Relaxed structures from a DFT study of B on Dy's site in Dy2O3 (Ia-3)

They can include metastable forms and reference structures, such as a clean host or a free molecule. Learned potentials proposed many of the starting structures, and made any amorphous part.

A periodic cell (BDy31O48), relaxed in r2SCAN:
80
Lattice="0 0 -10.5989 0 10.5989 0 10.5989 0 0" pbc="T T T"
Dy 10.597 5.274 -10.584
Dy 7.932 7.621 -10.573
Dy 2.647 2.97 -10.529
O 3.816 1.357 -9.557
O 6.778 3.906 -9.572
O 1.486 6.752 -9.543
O 1.362 9.928 -9.544
O 8.918 9.106 -9.377
O 1.069 3.838 -9.194
O 6.317 6.759 -9.227
O 4.191 9.051 -9.211
O 6.622 0.997 -9.122
O 9.349 1.721 -9.076
O 3.9 4.235 -9.116
O 9.255 6.314 -9.075
Dy 10.517 8.007 -8.378
Dy 5.324 2.633 -8.312
Dy 2.993 0.042 -7.961
Dy 8.322 0.05 -8
Dy 7.614 5.26 -7.956
Dy 2.294 5.331 -7.93
Dy 10.567 2.655 -7.602
Dy 5.324 7.941 -7.599
O 1.377 1.017 -6.793
O 3.937 6.345 -6.788
O 6.686 9.56 -6.801
O 4.232 1.478 -6.71
O 6.35 3.778 -6.67
O 9.226 4.276 -6.747
O 1.035 6.838 -6.684
O 9.634 9.128 -6.655
O 3.778 9.227 -6.355
O 1.516 3.966 -6.311
O 6.818 6.658 -6.348
O 9.147 1.381 -6.243
Dy 10.589 0.011 -5.276
Dy 2.656 2.322 -5.318
Dy 7.965 2.99 -5.27
Dy 0.001 5.334 -5.297
Dy 5.314 5.288 -5.302
Dy 2.647 7.601 -5.292
Dy 7.974 8.306 -5.331
Dy 5.325 10.589 -5.332
O 6.772 1.367 -4.275
O 3.819 3.909 -4.26
O 9.131 6.717 -4.212
O 1.522 9.213 -4.173
O 6.331 9.066 -3.974
O 1.109 1.505 -3.87
O 9.579 3.828 -3.901
O 4.239 6.754 -3.934
O 3.942 1.041 -3.835
O 6.687 4.259 -3.789
O 1.358 6.361 -3.75
O 9.228 9.539 -3.802
Dy 5.315 2.635 -2.994
Dy 10.563 7.975 -2.949
Dy 2.374 0.001 -2.731
Dy 7.597 0.005 -2.65
Dy 2.977 5.239 -2.658
Dy 8.302 5.314 -2.632
Dy 5.323 7.913 -2.352
Dy 10.526 2.627 -2.317
O 9.062 1.236 -1.701
O 1.388 4.143 -1.455
O 6.664 6.318 -1.508
O 3.913 9.489 -1.526
O 6.244 1.435 -1.381
O 4.225 3.752 -1.363
O 9.591 6.825 -1.337
O 1.043 9.306 -1.216
O 3.807 6.615 -1.072
O 6.772 9.19 -1.068
O 9.105 3.985 -1.02
O 1.44 1.027 -0.784
B 1.161 10.36 -0.26
Dy 7.987 2.271 -0.028
Dy 5.322 5.247 -0.018
Dy 2.761 8.194 -0.018
Dy 5.318 10.572 -0.008

A periodic cell (BDy31O48, charge +2), relaxed in r2SCAN:
80
Lattice="0 0 -10.5989 0 10.5989 0 10.5989 0 0" pbc="T T T"
Dy 8.036 2.212 -10.551
Dy 0.02 5.282 -10.581
Dy 5.364 5.294 -10.593
Dy 2.71 8.288 -10.537
B 10.249 10.321 -9.946
O 6.891 3.884 -9.56
O 3.852 1.386 -9.544
O 1.515 6.713 -9.53
O 9.174 9.3 -9.546
O 0.975 9.704 -9.525
O 9.826 1.03 -9.334
O 1.05 3.79 -9.237
O 6.374 6.827 -9.23
O 4.163 9.089 -9.211
O 6.73 1.02 -9.104
O 4.002 4.289 -9.072
O 9.235 6.395 -9.1
Dy 5.348 2.663 -8.293
Dy 10.593 7.922 -8.294
Dy 2.985 0.069 -7.96
Dy 2.335 5.294 -7.947
Dy 7.639 5.291 -7.946
Dy 8.275 10.539 -7.879
Dy 0.056 2.571 -7.666
Dy 5.276 7.909 -7.595
O 1.378 0.985 -6.811
O 9.263 4.198 -6.847
O 3.919 6.34 -6.754
O 6.652 9.504 -6.79
O 4.244 1.462 -6.722
O 6.371 3.79 -6.661
O 1.058 6.791 -6.67
O 9.548 9.06 -6.661
O 9.124 1.347 -6.393
O 1.495 3.872 -6.402
O 6.787 6.65 -6.352
O 3.753 9.248 -6.356
Dy 2.674 2.325 -5.33
Dy 7.99 2.969 -5.307
Dy 0.027 5.237 -5.331
Dy 5.316 5.283 -5.29
Dy 2.645 7.609 -5.265
Dy 7.918 8.253 -5.309
Dy 0.007 10.577 -5.28
Dy 5.31 10.589 -5.321
O 6.83 1.342 -4.255
O 9.118 6.642 -4.25
O 3.823 3.911 -4.246
O 1.456 9.191 -4.085
O 1.055 1.505 -4.011
O 9.597 3.776 -3.92
O 4.26 6.793 -3.91
O 6.333 9.101 -3.914
O 3.979 1.058 -3.84
O 6.712 4.238 -3.797
O 1.361 6.319 -3.815
O 9.196 9.522 -3.833
Dy 10.491 7.863 -3.082
Dy 5.344 2.665 -2.98
Dy 2.41 0.131 -2.717
Dy 7.604 10.531 -2.677
Dy 8.322 5.222 -2.628
Dy 3.019 5.303 -2.643
Dy 0.16 2.65 -2.282
Dy 5.293 7.931 -2.293
O 1.392 4.345 -1.472
O 6.73 6.364 -1.494
O 3.816 9.52 -1.46
O 9.404 0.873 -1.419
O 6.475 1.496 -1.354
O 4.328 3.843 -1.374
O 9.624 6.82 -1.36
O 1.845 1.595 -1.326
O 9.164 3.826 -1.031
O 3.817 6.696 -0.994
O 6.754 9.232 -1.034
O 10.27 10.38 -0.886
Dy 5.302 0.033 -0.005
Dy 2.711 3.02 -0.012
Dy 7.97 7.644 -0.018

A periodic cell (BDy31O48, charge +4), relaxed in r2SCAN:
80
Lattice="0 0 -10.5989 0 10.5989 0 10.5989 0 0" pbc="T T T"
Dy 8.032 2.255 -10.557
Dy 0.015 5.29 -10.597
Dy 2.683 3.011 -10.534
Dy 2.766 8.241 -10.526
O 3.81 1.355 -9.602
O 6.871 3.869 -9.585
O 9.304 9.367 -9.59
O 1.502 6.716 -9.538
B 10.368 10.323 -9.516
O 6.364 6.806 -9.252
O 1.054 9.767 -9.299
O 9.931 1.032 -9.218
O 1.032 3.8 -9.235
O 4.2 9.091 -9.22
O 6.745 1.031 -9.117
O 3.927 4.224 -9.138
O 9.231 6.39 -9.123
Dy 5.335 2.643 -8.305
Dy 10.597 7.857 -8.25
Dy 7.621 5.291 -7.96
Dy 2.977 0.044 -7.94
Dy 2.332 5.292 -7.944
Dy 8.232 10.56 -7.836
Dy 0.066 2.603 -7.616
Dy 5.282 7.9 -7.603
O 9.246 4.205 -6.861
O 1.389 1.001 -6.77
O 3.92 6.326 -6.777
O 6.643 9.508 -6.787
O 4.252 1.457 -6.73
O 6.345 3.791 -6.698
O 1.065 6.782 -6.668
O 9.54 9.076 -6.674
O 9.112 1.345 -6.376
O 1.5 3.888 -6.387
O 6.791 6.649 -6.361
O 3.755 9.228 -6.354
Dy 0.005 5.258 -5.366
Dy 2.696 2.334 -5.336
Dy 7.942 2.977 -5.342
Dy 5.311 5.279 -5.304
Dy 2.671 7.584 -5.274
Dy 7.911 8.249 -5.315
Dy 0 10.587 -5.29
Dy 5.295 10.581 -5.324
O 6.815 1.338 -4.27
O 9.111 6.648 -4.271
O 3.838 3.902 -4.236
O 1.493 9.187 -4.088
O 1.095 1.52 -3.955
O 9.54 3.818 -3.976
O 4.264 6.778 -3.906
O 6.339 9.107 -3.91
O 3.962 1.047 -3.808
O 6.695 4.241 -3.81
O 1.362 6.278 -3.815
O 9.221 9.517 -3.82
Dy 10.503 7.823 -3.118
Dy 5.364 2.659 -2.985
Dy 2.387 0.066 -2.784
Dy 3.027 5.273 -2.655
Dy 8.266 5.271 -2.658
Dy 7.601 10.522 -2.717
Dy 0.049 2.802 -2.438
Dy 5.288 7.933 -2.303
O 9.519 0.969 -1.542
O 1.417 4.201 -1.485
O 6.72 6.376 -1.485
O 3.784 9.534 -1.459
O 6.542 1.502 -1.359
O 4.276 3.761 -1.357
O 9.633 6.85 -1.369
O 0.119 0.249 -1.112
O 1.249 1.191 -1.093
O 9.138 3.877 -1.078
O 3.824 6.675 -0.997
O 6.77 9.236 -1.042
Dy 5.328 0.022 -0.007
Dy 5.359 5.27 -0.015
Dy 7.96 7.639 -0.032

A periodic cell (BDy31O48, charge -2), relaxed in r2SCAN:
80
Lattice="0 0 -10.5989 0 10.5989 0 10.5989 0 0" pbc="T T T"
Dy 7.849 2.396 -10.594
Dy 0.015 5.293 -10.597
Dy 5.276 5.363 -10.578
Dy 7.971 7.628 -10.596
Dy 2.605 8.317 -10.554
O 1.493 6.616 -9.58
O 9.733 1.429 -9.524
O 6.784 3.972 -9.53
O 3.799 1.398 -9.447
O 8.95 9.085 -9.376
O 1.027 3.785 -9.238
O 6.376 6.808 -9.211
O 4.342 9.161 -9.234
O 6.71 1.128 -9.101
O 3.925 4.245 -9.125
O 9.229 6.268 -9.135
O 1.523 9.347 -8.869
Dy 5.282 2.667 -8.257
Dy 10.587 7.978 -8.313
Dy 2.302 5.278 -7.982
Dy 8.277 10.538 -7.995
Dy 7.625 5.322 -7.939
Dy 3.004 10.564 -7.928
Dy 0.064 2.639 -7.621
Dy 5.325 7.962 -7.625
O 1.394 1.054 -6.761
O 9.242 4.23 -6.808
O 3.944 6.322 -6.827
O 6.717 9.542 -6.805
O 6.365 3.812 -6.663
O 1.044 6.754 -6.685
O 4.298 1.524 -6.628
O 9.57 9.091 -6.622
O 9.122 1.381 -6.452
O 1.484 3.885 -6.36
O 6.809 6.677 -6.322
O 3.872 9.2 -6.337
Dy 2.655 2.257 -5.259
Dy 7.93 2.966 -5.297
Dy 0.005 5.309 -5.325
Dy 5.312 5.277 -5.273
Dy 2.654 7.607 -5.329
Dy 7.978 8.287 -5.281
Dy 0.033 10.569 -5.302
Dy 5.332 10.594 -5.305
O 3.801 3.904 -4.26
O 9.108 6.655 -4.269
O 1.509 9.223 -4.329
O 6.827 1.341 -4.229
O 3.892 0.893 -3.921
O 0.998 1.457 -3.867
O 9.56 3.795 -3.945
O 4.27 6.802 -3.937
O 6.404 9.118 -3.898
O 6.675 4.245 -3.81
O 1.391 6.318 -3.831
O 9.262 9.576 -3.765
Dy 0.074 7.965 -2.962
Dy 5.13 2.53 -2.905
Dy 8.266 5.309 -2.66
Dy 3.028 5.319 -2.636
Dy 7.655 10.571 -2.618
Dy 2.319 0.046 -2.497
Dy 0.055 2.744 -2.366
Dy 5.298 7.964 -2.295
O 1.398 4.26 -1.51
O 6.668 6.352 -1.503
O 1.227 8.966 -1.47
O 3.955 9.517 -1.495
O 6.468 1.533 -1.397
O 4.351 3.946 -1.374
O 9.559 6.781 -1.391
O 9.345 1.031 -1.258
O 9.105 3.908 -1.082
O 6.799 9.254 -1.061
O 3.81 6.702 -1.025
O 0.979 1.351 -0.586
B 10.273 1.147 -0.188
Dy 5.204 0.09 -0.078
Dy 2.725 2.911 -0.075

A periodic cell (BDy31O48, charge -1, atomic moments summing to 0.6 μB), relaxed in r2SCAN:
80
Lattice="0 0 -10.5989 0 10.5989 0 10.5989 0 0" pbc="T T T"
Dy 7.842 2.388 -10.59
Dy 5.275 5.351 -10.581
Dy 7.968 7.611 -10.593
Dy 2.607 8.323 -10.548
O 1.491 6.616 -9.592
O 3.805 1.383 -9.485
O 9.737 1.44 -9.528
O 6.776 3.961 -9.531
O 8.928 9.067 -9.36
O 1.051 3.784 -9.252
O 6.364 6.795 -9.211
O 4.357 9.153 -9.224
O 6.713 1.11 -9.097
O 3.907 4.227 -9.13
O 9.231 6.246 -9.149
O 1.528 9.34 -8.864
Dy 5.282 2.66 -8.263
Dy 10.585 7.977 -8.316
Dy 2.299 5.294 -7.98
Dy 8.286 10.533 -7.98
Dy 7.619 5.319 -7.942
Dy 3.004 10.558 -7.93
Dy 0.074 2.64 -7.628
Dy 5.33 7.959 -7.611
O 1.403 1.059 -6.759
O 9.245 4.224 -6.823
O 3.937 6.33 -6.82
O 6.718 9.55 -6.79
O 6.354 3.814 -6.666
O 1.041 6.761 -6.684
O 4.3 1.515 -6.63
O 9.586 9.099 -6.61
O 9.139 1.383 -6.444
O 1.488 3.893 -6.364
O 6.811 6.677 -6.317
O 3.868 9.209 -6.327
Dy 2.669 2.273 -5.272
Dy 7.938 2.967 -5.324
Dy 0 5.311 -5.332
Dy 5.301 5.292 -5.286
Dy 2.651 7.614 -5.329
Dy 7.982 8.294 -5.279
Dy 0.035 10.585 -5.303
Dy 5.33 10.59 -5.29
O 9.105 6.657 -4.268
O 1.537 9.257 -4.288
O 6.839 1.349 -4.223
O 3.794 3.919 -4.245
O 9.54 3.795 -3.957
O 3.921 0.956 -3.872
O 1.043 1.485 -3.851
O 4.264 6.809 -3.936
O 6.403 9.119 -3.888
O 6.654 4.219 -3.81
O 1.383 6.325 -3.831
O 9.268 9.589 -3.764
Dy 0.058 7.958 -2.962
Dy 5.206 2.585 -2.945
Dy 8.257 5.311 -2.668
Dy 3.018 5.333 -2.638
Dy 7.649 10.56 -2.613
Dy 2.299 0.007 -2.525
Dy 0.012 2.742 -2.373
Dy 5.294 7.962 -2.29
O 1.398 4.211 -1.543
O 6.655 6.338 -1.511
O 1.238 8.954 -1.481
O 3.962 9.552 -1.49
O 6.441 1.526 -1.39
O 4.317 3.899 -1.369
O 9.554 6.772 -1.398
O 9.341 1.038 -1.263
O 9.09 3.91 -1.09
O 3.81 6.699 -1.024
O 6.795 9.242 -1.048
O 0.983 1.368 -0.596
B 10.275 1.161 -0.194
Dy 5.245 0.049 -0.041
Dy 2.7 2.918 -0.047
Dy 0.015 5.298 -0.013

A periodic cell (BDy31O48, charge +1, atomic moments summing to 0.8 μB), relaxed in r2SCAN:
80
Lattice="0 0 -10.5989 0 10.5989 0 10.5989 0 0" pbc="T T T"
Dy 0 5.278 -10.593
Dy 7.933 7.611 -10.59
Dy 2.657 2.963 -10.536
O 3.838 1.356 -9.558
O 6.781 3.917 -9.57
O 1.494 6.744 -9.55
O 1.361 9.931 -9.543
O 8.938 9.116 -9.395
O 1.054 3.812 -9.196
O 6.322 6.764 -9.228
O 4.198 9.058 -9.216
O 6.67 1.026 -9.126
O 9.378 1.674 -9.121
O 3.9 4.234 -9.116
O 9.261 6.328 -9.076
Dy 10.544 7.997 -8.378
Dy 5.325 2.645 -8.303
Dy 3 0.044 -7.96
Dy 7.616 5.279 -7.955
Dy 8.283 10.568 -7.969
Dy 2.303 5.333 -7.936
Dy 5.308 7.927 -7.601
Dy 0.035 2.693 -7.549
O 1.384 1.027 -6.789
O 9.242 4.273 -6.761
O 3.931 6.338 -6.788
O 6.68 9.54 -6.803
O 4.243 1.478 -6.706
O 6.357 3.789 -6.674
O 1.038 6.834 -6.687
O 9.618 9.116 -6.659
O 3.781 9.228 -6.357
O 9.138 1.386 -6.34
O 1.517 3.956 -6.316
O 6.816 6.66 -6.347
Dy 10.592 0.004 -5.288
Dy 2.672 2.315 -5.305
Dy 7.96 2.993 -5.29
Dy 0.004 5.343 -5.288
Dy 5.314 5.292 -5.3
Dy 2.65 7.604 -5.292
Dy 7.972 8.29 -5.316
Dy 5.323 10.586 -5.326
O 6.793 1.363 -4.279
O 3.82 3.91 -4.263
O 9.137 6.715 -4.212
O 1.512 9.222 -4.183
O 6.343 9.072 -3.966
O 1.101 1.498 -3.872
O 9.579 3.815 -3.91
O 4.241 6.758 -3.934
O 3.949 1.038 -3.833
O 6.694 4.253 -3.799
O 1.361 6.366 -3.751
O 9.234 9.551 -3.807
Dy 5.314 2.641 -3.007
Dy 10.566 7.978 -2.947
Dy 2.374 0 -2.732
Dy 2.977 5.241 -2.66
Dy 7.602 10.587 -2.655
Dy 8.302 5.315 -2.643
Dy 5.325 7.912 -2.353
Dy 10.534 2.63 -2.315
O 9.075 1.218 -1.642
O 1.388 4.134 -1.458
O 6.67 6.32 -1.509
O 3.923 9.499 -1.521
O 6.257 1.443 -1.39
O 4.235 3.752 -1.367
O 9.593 6.817 -1.341
O 1.043 9.312 -1.212
O 3.81 6.618 -1.076
O 6.779 9.194 -1.065
O 9.098 3.976 -1.027
O 1.431 1.028 -0.776
B 1.159 10.358 -0.258
Dy 7.91 2.303 -0.087
Dy 5.315 5.259 -0.017
Dy 2.768 8.195 -0.025
Dy 5.317 10.568 -0.01

A periodic cell (BDy31O48, charge +3, atomic moments summing to 0.9 μB), relaxed in r2SCAN:
80
Lattice="0 0 -10.5989 0 10.5989 0 10.5989 0 0" pbc="T T T"
Dy 5.319 0 -10.58
Dy 7.902 2.339 -10.584
Dy 7.925 7.597 -10.596
Dy 2.803 8.152 -10.581
Dy 2.653 3.008 -10.53
O 0.663 9.483 -10.514
O 9.884 1.419 -9.573
O 3.82 1.375 -9.541
O 6.799 3.92 -9.543
O 1.473 6.758 -9.502
O 8.985 9.06 -9.368
O 1.061 3.864 -9.219
O 6.308 6.785 -9.224
O 4.143 9.114 -9.163
O 6.736 1.065 -9.096
O 3.919 4.25 -9.101
O 9.223 6.26 -9.101
Dy 5.331 2.674 -8.283
Dy 10.46 7.826 -8.292
Dy 2.318 5.323 -7.919
Dy 7.594 5.29 -7.925
Dy 8.298 10.521 -7.946
Dy 3.134 0.094 -7.826
Dy 0.066 2.648 -7.641
Dy 5.314 7.93 -7.572
O 1.405 0.968 -6.831
O 9.245 4.217 -6.834
O 3.927 6.361 -6.761
O 6.696 9.563 -6.771
O 6.349 3.798 -6.667
O 1.04 6.796 -6.654
O 4.294 1.479 -6.644
O 9.611 9.084 -6.621
O 9.172 1.359 -6.436
O 1.494 3.877 -6.361
O 6.807 6.678 -6.326
O 3.828 9.243 -6.284
Dy 2.674 2.316 -5.267
Dy 7.958 2.956 -5.337
Dy 0 5.287 -5.335
Dy 5.314 5.294 -5.285
Dy 2.659 7.608 -5.26
Dy 7.965 8.292 -5.288
Dy 0.01 10.587 -5.289
Dy 5.352 10.577 -5.223
O 3.826 3.897 -4.251
O 6.861 1.337 -4.204
O 9.124 6.678 -4.246
O 1.536 9.235 -4.068
O 9.533 3.811 -3.967
O 1.084 1.512 -3.873
O 4.256 6.783 -3.912
O 6.403 9.115 -3.87
O 6.686 4.226 -3.817
O 1.367 6.312 -3.798
O 9.262 9.565 -3.777
O 3.918 1.024 -3.741
Dy 5.342 2.644 -2.973
Dy 10.543 7.872 -3.024
Dy 3.011 5.26 -2.669
Dy 8.256 5.301 -2.665
Dy 2.304 0.057 -2.62
Dy 7.667 10.551 -2.595
Dy 10.588 2.772 -2.394
Dy 5.308 7.942 -2.319
O 1.389 4.208 -1.507
O 6.653 6.334 -1.517
O 4.25 3.752 -1.358
O 9.57 6.807 -1.366
O 3.87 9.548 -1.447
O 9.417 1.032 -1.296
O 6.414 1.482 -1.347
O 1.011 9.025 -1.171
O 9.1 3.924 -1.072
O 3.82 6.631 -1.044
O 6.768 9.221 -1.022
O 1.103 1.375 -0.711
B 10.391 1.129 -0.25
Dy 0.002 5.294 -0.018
Dy 5.324 5.265 -0.01

A periodic cell (BDy31O48), relaxed in r2SCAN:
80
Lattice="0 0 -10.5989 0 10.5989 0 10.5989 0 0" pbc="T T T"
Dy 5.29 0.013 -10.565
Dy 0.036 0.065 -10.572
Dy 7.949 2.314 -10.593
Dy 2.745 8.297 -10.553
O 3.986 1.537 -9.792
O 6.798 3.932 -9.579
O 1.504 6.712 -9.53
O 9.191 9.233 -9.531
O 4.482 8.907 -9.45
O 9.567 1.493 -9.201
O 1.041 3.811 -9.227
O 6.394 6.78 -9.202
O 6.727 1.033 -9.097
O 3.925 4.316 -9.1
O 9.255 6.348 -9.102
O 1.544 9.648 -8.681
Dy 5.266 2.603 -8.325
Dy 10.595 7.909 -8.247
Dy 2.307 5.293 -7.955
Dy 7.617 5.289 -7.962
Dy 8.3 10.585 -7.941
Dy 5.274 7.967 -7.715
Dy 0.032 2.63 -7.622
B 2.118 10.135 -7.48
O 1.521 0.683 -6.893
O 9.273 4.212 -6.832
O 3.901 6.427 -6.806
O 3.086 9.406 -6.771
O 6.59 9.552 -6.808
O 6.391 3.857 -6.697
O 1.009 6.737 -6.65
O 9.527 9.071 -6.642
O 4.434 1.704 -6.52
O 1.508 3.838 -6.368
O 6.788 6.677 -6.361
O 9.17 1.354 -6.341
Dy 5.319 0.117 -5.338
Dy 2.728 2.283 -5.319
Dy 7.942 2.996 -5.336
Dy 5.29 5.31 -5.344
Dy 10.597 5.257 -5.282
Dy 2.582 7.629 -5.325
Dy 7.906 8.267 -5.295
Dy 10.578 10.556 -5.234
O 6.789 1.366 -4.311
O 3.789 3.934 -4.269
O 9.108 6.66 -4.245
O 1.492 9.216 -4.185
O 1.04 1.489 -3.969
O 4.242 6.851 -3.971
O 9.531 3.786 -3.934
O 6.325 9.139 -3.948
O 3.934 1.034 -3.788
O 6.665 4.263 -3.831
O 1.369 6.363 -3.838
O 9.234 9.53 -3.783
Dy 5.306 2.672 -2.984
Dy 0.003 7.941 -2.945
Dy 3.004 5.331 -2.672
Dy 2.318 0.008 -2.616
Dy 7.617 0.009 -2.646
Dy 8.279 5.289 -2.644
Dy 0.016 2.659 -2.319
Dy 5.302 7.985 -2.315
O 9.282 1.012 -1.456
O 1.372 4.29 -1.542
O 6.68 6.364 -1.495
O 3.929 9.568 -1.527
O 6.411 1.52 -1.415
O 4.277 3.868 -1.41
O 9.548 6.789 -1.362
O 1.053 9.119 -1.263
O 1.496 1.404 -1.051
O 3.791 6.698 -1.059
O 6.856 9.232 -1.091
O 9.127 3.922 -1.049
Dy 2.696 3.018 -0.018
Dy 0.017 5.306 -0.006
Dy 5.31 5.32 0
Dy 7.961 7.63 0.001

A periodic cell (BDy31O48, charge +2), relaxed in r2SCAN:
80
Lattice="0 0 -10.5989 0 10.5989 0 10.5989 0 0" pbc="T T T"
O 4.048 1.623 -9.976
O 6.716 3.919 -9.571
O 1.433 6.811 -9.501
O 9.274 9.225 -9.53
O 9.554 1.51 -9.264
O 0.998 3.886 -9.252
O 6.234 6.898 -9.235
O 6.707 1.018 -9.109
O 3.878 4.299 -9.098
O 9.138 6.317 -9.081
O 4.038 9.259 -9.089
O 2.819 9.974 -8.544
Dy 5.195 2.55 -8.378
Dy 10.455 7.787 -8.214
Dy 7.498 5.266 -7.957
Dy 8.325 10.593 -7.95
Dy 2.284 5.308 -7.948
Dy 10.531 2.739 -7.675
Dy 5.272 7.963 -7.556
B 3.049 10.52 -7.101
O 4.022 1.118 -6.911
O 9.178 4.251 -6.861
O 3.877 6.409 -6.786
O 6.674 9.542 -6.803
O 1.736 0.402 -6.698
O 6.252 3.73 -6.687
O 9.525 9.062 -6.657
O 0.998 6.736 -6.641
O 9.229 1.368 -6.38
O 1.462 3.8 -6.403
O 6.734 6.665 -6.361
O 3.658 9.372 -6.342
Dy 2.649 2.228 -5.331
Dy 7.921 2.972 -5.333
Dy 5.246 5.273 -5.323
Dy 10.581 5.263 -5.272
Dy 2.587 7.624 -5.286
Dy 7.938 8.257 -5.291
Dy 0.035 10.515 -5.284
Dy 5.343 10.595 -5.314
O 6.786 1.367 -4.309
O 3.758 3.886 -4.316
O 9.101 6.648 -4.253
O 1.495 9.202 -4.133
O 1.054 1.503 -3.989
O 9.499 3.788 -3.958
O 6.318 9.108 -3.958
O 4.223 6.805 -3.95
O 3.939 1.04 -3.845
O 6.641 4.25 -3.841
O 1.339 6.341 -3.828
O 9.227 9.519 -3.8
Dy 5.28 2.665 -2.994
Dy 10.58 7.932 -2.957
Dy 7.604 0 -2.688
Dy 2.975 5.303 -2.7
Dy 8.239 5.297 -2.664
Dy 2.339 0.019 -2.629
Dy 10.593 2.69 -2.367
Dy 5.297 7.95 -2.335
O 1.325 4.31 -1.55
O 9.224 1.056 -1.528
O 6.647 6.359 -1.482
O 3.938 9.531 -1.473
O 6.383 1.502 -1.423
O 4.236 3.886 -1.438
O 9.501 6.812 -1.364
O 1.05 9.117 -1.253
O 1.453 1.41 -1.086
O 9.092 3.94 -1.062
O 3.749 6.705 -1.052
O 6.829 9.235 -1.081
Dy 10.516 0.117 -0.126
Dy 2.636 3.045 -0.052
Dy 2.672 8.263 -0.051
Dy 5.311 0.082 -0.039
Dy 7.907 2.347 -0.013
Dy 5.254 5.301 -0.009
Dy 10.565 5.321 -0.047
Dy 7.919 7.638 -0.016

A periodic cell (BDy31O48, charge +4), relaxed in r2SCAN:
80
Lattice="0 0 -10.5989 0 10.5989 0 10.5989 0 0" pbc="T T T"
Dy 7.947 2.343 -10.595
Dy 5.256 5.291 -10.585
Dy 7.946 7.625 -10.584
O 3.577 1.123 -9.466
O 6.719 3.906 -9.513
O 1.455 6.764 -9.506
O 9.223 9.232 -9.517
O 1.006 3.882 -9.251
O 9.533 1.521 -9.233
O 6.247 6.885 -9.222
O 4.039 9.366 -9.161
O 1.752 10.053 -9.207
O 6.649 1.031 -9.105
O 3.883 4.157 -9.082
B 3.079 10.452 -9.113
O 9.17 6.351 -9.05
Dy 5.28 2.612 -8.316
Dy 10.532 7.868 -8.239
Dy 8.32 0.01 -7.95
Dy 2.302 5.306 -7.953
Dy 7.503 5.327 -7.951
Dy 10.437 2.835 -7.692
Dy 5.273 8.03 -7.642
O 3.135 0.106 -6.899
O 9.128 4.301 -6.812
O 3.878 6.501 -6.811
O 6.651 9.582 -6.763
O 6.195 3.708 -6.659
O 4.066 1.268 -6.647
O 1.004 6.721 -6.648
O 9.553 9.106 -6.639
O 9.255 1.397 -6.371
O 1.453 3.769 -6.414
O 6.702 6.704 -6.374
O 3.682 9.517 -6.302
Dy 7.925 3.002 -5.287
Dy 5.25 5.348 -5.302
Dy 10.56 5.276 -5.263
Dy 2.542 7.588 -5.257
Dy 7.927 8.239 -5.305
Dy 2.671 2.384 -5.163
Dy 10.482 10.522 -5.162
Dy 5.449 0.007 -5.146
O 9.094 6.655 -4.255
O 6.857 1.374 -4.218
O 3.767 3.948 -4.235
O 1.461 9.23 -4.248
O 1.056 1.498 -4.016
O 9.51 3.792 -3.935
O 4.205 6.83 -3.933
O 6.362 9.091 -3.899
O 3.974 1.092 -3.782
O 6.64 4.286 -3.844
O 1.354 6.339 -3.811
O 9.209 9.539 -3.781
Dy 10.572 7.92 -2.953
Dy 5.317 2.703 -2.942
Dy 2.337 10.594 -2.656
Dy 7.647 0.003 -2.588
Dy 2.969 5.312 -2.618
Dy 8.248 5.307 -2.638
Dy 10.578 2.676 -2.331
Dy 5.297 7.92 -2.301
O 9.239 1.071 -1.489
O 1.353 4.269 -1.48
O 3.94 9.54 -1.482
O 6.346 1.508 -1.36
O 6.648 6.334 -1.447
O 9.511 6.814 -1.36
O 1.039 9.098 -1.351
O 4.217 3.793 -1.342
O 1.5 1.394 -1.127
O 9.094 3.945 -1.041
O 3.783 6.672 -1.029
O 6.801 9.238 -1.009
Dy 5.38 0.011 -0.067
Dy 2.612 8.256 -0.075
Dy 0.019 0.069 -0.025
Dy 2.569 2.987 -0.011
Dy 10.569 5.333 -0.027

A periodic cell (BDy31O48, charge +4, atomic moments summing to 1.7 μB), relaxed in r2SCAN:
80
Lattice="0 0 -10.5989 0 10.5989 0 10.5989 0 0" pbc="T T T"
O 6.77 3.943 -9.551
O 3.598 1.135 -9.473
O 1.455 6.765 -9.502
O 9.225 9.227 -9.527
O 1.012 3.871 -9.254
O 9.533 1.512 -9.242
O 6.262 6.887 -9.239
O 1.754 10.106 -9.211
B 3.08 10.474 -9.167
O 6.661 1.042 -9.115
O 3.89 4.181 -9.097
O 9.184 6.351 -9.073
O 4.021 9.386 -9.115
Dy 5.289 2.634 -8.311
Dy 10.519 7.856 -8.239
Dy 8.316 0.003 -7.965
Dy 2.298 5.295 -7.963
Dy 7.531 5.321 -7.965
Dy 10.452 2.814 -7.696
Dy 5.3 7.976 -7.672
O 9.153 4.289 -6.831
O 3.87 6.505 -6.807
O 6.592 9.583 -6.802
O 6.286 3.787 -6.692
O 0.987 6.7 -6.647
O 9.524 9.092 -6.649
O 4.354 1.697 -6.503
O 2.772 10.476 -6.533
O 9.256 1.38 -6.38
O 1.446 3.778 -6.413
O 6.705 6.714 -6.392
O 3.517 9.47 -6.2
Dy 7.939 3.004 -5.303
Dy 5.277 5.34 -5.304
Dy 10.537 5.257 -5.271
Dy 7.893 8.258 -5.304
Dy 5.432 0.12 -5.221
Dy 2.711 2.414 -5.181
Dy 2.509 7.476 -5.207
Dy 10.497 10.5 -5.179
O 9.071 6.658 -4.263
O 6.856 1.388 -4.237
O 3.786 3.965 -4.218
O 1.471 9.178 -4.247
O 1.061 1.456 -4.032
O 9.509 3.78 -3.942
O 6.645 4.275 -3.851
O 4.208 6.804 -3.919
O 6.334 9.131 -3.922
O 3.974 1.072 -3.762
O 1.325 6.286 -3.781
O 9.211 9.537 -3.789
Dy 10.557 7.909 -2.956
Dy 5.318 2.697 -2.941
Dy 2.338 10.587 -2.661
Dy 7.633 0.006 -2.62
Dy 2.978 5.299 -2.595
Dy 8.248 5.296 -2.646
Dy 10.592 2.658 -2.351
Dy 5.293 7.943 -2.316
O 9.242 1.065 -1.51
O 1.363 4.25 -1.477
O 6.651 6.348 -1.471
O 3.939 9.542 -1.453
O 6.35 1.504 -1.366
O 9.514 6.8 -1.368
O 4.226 3.789 -1.341
O 1.035 9.08 -1.349
O 1.507 1.384 -1.13
O 9.113 3.938 -1.06
O 3.786 6.678 -1.022
O 6.811 9.241 -1.024
Dy 5.401 0.016 -0.065
Dy 2.611 8.251 -0.075
Dy 0.008 0.067 -0.044
Dy 7.955 2.349 -0.009
Dy 2.576 2.983 -0.013
Dy 5.275 5.284 0
Dy 10.575 5.321 -0.037
Dy 7.957 7.624 -0.007
